Relaxed structures: TaPtSe4

One point defect at a time was put into TaPtSe4: Se-on-Pt antisite; Ta interstitial; Pt interstitial. The perfect cell has 24 atoms. Its lattice was held, and the atoms relaxed.

A neutral Se-on-Pt antisite in TaPtSe4 (P-3m1), 24-atom cell, relaxed in rev-vdW-DF2 (VASP):
{"group": "P-3m1", "cell": {"a": 7.232, "c": 11.757}, "sites": [["Pt", "3f", 0, 0.5, 0.5], ["Se", "1b", 0, 0, 0.5], ["Se", "2d", "1/3", "2/3", 0.1351], ["Se", "2d", "1/3", "2/3", 0.6179], ["Se", "6i", 0.1667, 0.3334, 0.8635], ["Se", "6i", 0.1739, 0.3479, 0.3746], ["Ta", "1a", 0, 0, 0], ["Ta", "3e", 0, 0.5, 0]]}

A neutral Ta interstitial in TaPtSe4 (P-3m1), 24-atom cell, relaxed in rev-vdW-DF2 (VASP):
25
Lattice="3.616 -6.263 0 3.616 6.263 0 0 0 11.7569" pbc="T T T"
Se 1.816 -1.091 1.268
Se 3.712 -4.223 1.599
Se 3.535 2.04 1.6
Se 5.431 -1.08 1.772
Ta 1.816 -3.023 2.955
Se 3.609 -2 4.461
Se 1.816 1.079 4.512
Se 5.432 1.108 4.489
Se 3.639 4.263 4.462
Pt 3.652 -6.183 5.934
Pt 5.432 -3.093 5.868
Pt 3.597 0.08 5.934
Pt 1.816 -3.057 5.99
Se 3.672 -4.099 7.328
Se 5.432 -1.014 7.276
Se 3.577 2.164 7.328
Se 1.816 -0.953 7.35
Se 5.432 0.997 9.811
Se 3.575 -2.098 10.168
Se 3.672 4.164 10.168
Se 1.815 1.056 10.399
Ta 5.432 -2.891 11.68
Ta 3.977 0.046 11.707
Ta 6.886 0.045 11.707
Ta 5.432 2.751 11.688

A neutral Pt interstitial in TaPtSe4 (P-3m1), 24-atom cell, relaxed in rev-vdW-DF2 (VASP):
{"group": "P3m1", "cell": {"a": 7.232, "c": 11.757}, "sites": [["Pt", "1b", "1/3", "2/3", 0.2396], ["Pt", "1b", "1/3", "2/3", 0.5163], ["Pt", "3d", 0.3268, 0.1634, 0.5034], ["Se", "1a", 0, 0, 0.3823], ["Se", "1a", 0, 0, 0.8932], ["Se", "1c", "2/3", "1/3", 0.1603], ["Se", "1c", "2/3", "1/3", 0.6171], ["Se", "3d", 0.0057, 0.5029, 0.8512], ["Se", "3d", 0.0092, 0.5046, 0.3868], ["Se", "3d", 0.1599, 0.3199, 0.1199], ["Se", "3d", 0.1634, 0.3268, 0.6273], ["Ta", "1b", "1/3", "2/3", 0.9951], ["Ta", "3d", 0.3926, 0.1963, 0.9965]]}
